Relaxed structures: TaP

The amount of Mn in TaP was varied, by putting it in place of one Ta atom in cells of 36, 20 and 8 atoms. In each cell the atoms and the lattice relaxed.

TaP (I41md), relaxed in HISS (our DFT code):
{"group": "I4_1md", "cell": {"a": 3.293, "c": 11.445}, "sites": [["P", "4a", 0, 0, 0.3335], ["Ta", "4a", 0, 0, 0.7497]]}

Mn substituting for Ta in TaP (I41md), 5.56% Mn, spin-polarized, relaxed in r2SCAN (our DFT code):
{"group": "Imm2", "cell": {"a": 9.949, "b": 9.963, "c": 11.406}, "sites": [["Mn", "2a", 0, 0, 0.0015], ["P", "2a", 0, 0, 0.5824], ["P", "2b", 0, 0.5, 0.8342], ["P", "4c", 0.1661, 0, 0.3326], ["P", "4c", 0.1669, 0.5, 0.0828], ["P", "4d", 0, 0.1658, 0.8354], ["P", "4d", 0, 0.3341, 0.5833], ["P", "8e", 0.1674, 0.3345, 0.3329], ["P", "8e", 0.1677, 0.1663, 0.0832], ["Ta", "2b", 0, 0.5, 0.2493], ["Ta", "4c", 0.1662, 0, 0.7492], ["Ta", "4c", 0.1675, 0.5, 0.5001], ["Ta", "4d", 0, 0.1679, 0.2487], ["Ta", "4d", 0, 0.3329, 0.0004], ["Ta", "8e", 0.1661, 0.3326, 0.7503], ["Ta", "8e", 0.1666, 0.1672, 0.4998]]}

Mn substituting for Ta in TaP (I41md), 5.56% Mn, spin-polarized, relaxed in PBEsol (our DFT code) (doubtful):
{"group": "Imm2", "cell": {"a": 9.879, "b": 9.897, "c": 11.252}, "sites": [["Mn", "2a", 0, 0, 0.9987], ["P", "2a", 0, 0, 0.4186], ["P", "2b", 0, 0.5, 0.6663], ["P", "4c", 0.1626, 0, 0.1623], ["P", "4c", 0.1664, 0.5, 0.9162], ["P", "4d", 0, 0.1672, 0.6664], ["P", "4d", 0, 0.3335, 0.4172], ["P", "8e", 0.1609, 0.1634, 0.9189], ["P", "8e", 0.1663, 0.3334, 0.1679], ["Ta", "2b", 0, 0.5, 0.2505], ["Ta", "4c", 0.166, 0, 0.7511], ["Ta", "4c", 0.1675, 0.5, 0.4992], ["Ta", "4d", 0, 0.166, 0.25], ["Ta", "4d", 0, 0.3344, 0.0001], ["Ta", "8e", 0.1673, 0.3333, 0.7491], ["Ta", "8e", 0.1683, 0.1681, 0.4999]]}

Mn substituting for Ta in TaP (I41md), 10% Mn, spin-polarized, relaxed in r2SCAN (our DFT code):
20
Lattice="-6.6395 -3.3134 0 3.321 -6.6294 0 -4.9803 1.658 5.6875" pbc="T T T"
P -4.979 -6.628 1.903
P -1.668 -6.623 1.903
P -4.987 -3.317 1.864
P -1.65 -3.32 1.903
P -1.653 0.003 1.864
Ta -3.32 -1.657 2.843
Ta -6.637 -4.97 2.852
Ta -3.333 -4.961 2.857
Ta 0.014 -4.982 2.857
Ta -6.642 -1.657 2.852
P -6.639 -3.313 4.737
P -6.654 -6.631 4.752
P -9.96 -3.316 4.752
P -3.319 -3.311 4.752
P -6.625 0.005 4.752
Ta -8.306 -4.968 5.685
Ta -4.993 -4.977 5.687
Mn -1.659 -4.971 5.664
Ta -8.286 -1.65 5.687
Ta -4.973 -1.659 5.685

Mn substituting for Ta in TaP (I41md), 10% Mn, spin-polarized, relaxed in PBEsol (our DFT code) (doubtful):
20
Lattice="-6.576 -3.294 0 3.2857 -6.5833 0 -4.9309 1.6447 5.5951" pbc="T T T"
Ta -3.311 -6.552 0.001
Ta 0.021 -3.326 0.001
P -4.973 -3.291 1.806
P -1.603 -0.003 1.806
P -4.933 -6.586 1.895
P -1.656 -6.575 1.87
P -1.634 -3.303 1.87
Ta 0.012 -4.952 2.801
Ta -6.587 -4.942 2.801
Ta -3.302 -4.925 2.801
Ta -6.565 -1.646 2.801
Ta -3.288 -1.647 2.788
P -6.645 -6.63 4.697
P -9.908 -3.255 4.695
P -6.576 -3.294 4.662
P -3.244 -3.332 4.695
P -6.508 0.042 4.697
Ta -4.958 -4.963 5.582
Mn -1.645 -4.939 5.577
Ta -8.194 -1.625 5.582

Mn substituting for Ta in TaP (I41md), 25% Mn, spin-polarized, relaxed in r2SCAN (our DFT code):
8
Lattice="-3.2852 3.2998 0 -3.2865 -3.3011 0 1.6432 1.6505 5.7188" pbc="T T T"
Ta -3.286 -0.001 0
P -4.925 0.013 1.898
P -1.646 -0.015 1.898
Ta -3.264 1.639 2.883
Ta -0.021 1.661 2.883
P -3.286 -0.001 4.798
P 0 0 4.791
Mn -1.643 -1.651 5.636

Mn substituting for Ta in TaP (I41md), 25% Mn, spin-polarized, relaxed in LDA (GPAW) (doubtful):
8
Lattice="-3.1997 3.2452 0 -3.2028 -3.2483 0 1.6014 1.6242 5.5305" pbc="T T T"
P -4.843 0.002 1.802
P -1.559 -0.005 1.802
Ta -3.209 -1.606 2.778
Ta -3.194 1.603 2.778
P -3.201 -0.002 4.666
P 0 0 4.654
Mn -1.601 -1.624 5.503
Ta -1.6 1.623 5.517

Mn substituting for Ta in TaP (I41md), 25% Mn, spin-polarized, relaxed in LAK (VASP):
8
Lattice="-3.3219 3.3271 0 -3.3222 -3.3273 0 1.6611 1.6637 5.8053" pbc="T T T"
P -4.963 0.018 1.932
P -1.681 -0.018 1.932
Ta -3.295 1.651 2.935
Ta -0.027 1.676 2.935
P 0 0 4.847
P -3.322 0 4.86
Mn -1.661 -1.664 5.723
Ta -1.661 1.664 5.804

Mn substituting for Ta in TaP (I41md), 25% Mn, spin-polarized, relaxed in HSE06 (our DFT code):
8
Lattice="-3.3002 3.3071 0 -3.3018 -3.3086 0 1.6509 1.6543 5.7194" pbc="T T T"
Ta -3.301 -0.001 0.002
P -4.931 0.02 1.908
P -1.671 -0.021 1.908
Ta -3.275 1.64 2.887
Ta -0.025 1.667 2.887
P -3.301 -0.001 4.791
P 0 0 4.776
Mn -1.651 -1.654 5.631

Mn substituting for Ta in TaP (I41md), 25% Mn, spin-polarized, relaxed in HISS (our DFT code):
8
Lattice="-3.3104 3.3048 0 -3.3083 -3.3027 0 1.6542 1.6513 5.7153" pbc="T T T"
P -4.93 0.021 1.917
P -1.689 -0.019 1.917
Ta -3.285 1.643 2.891
Ta -0.026 1.661 2.891
P -3.309 0.001 4.778
P 0 0 4.764
Mn -1.654 -1.651 5.621
Ta -1.655 1.652 5.71
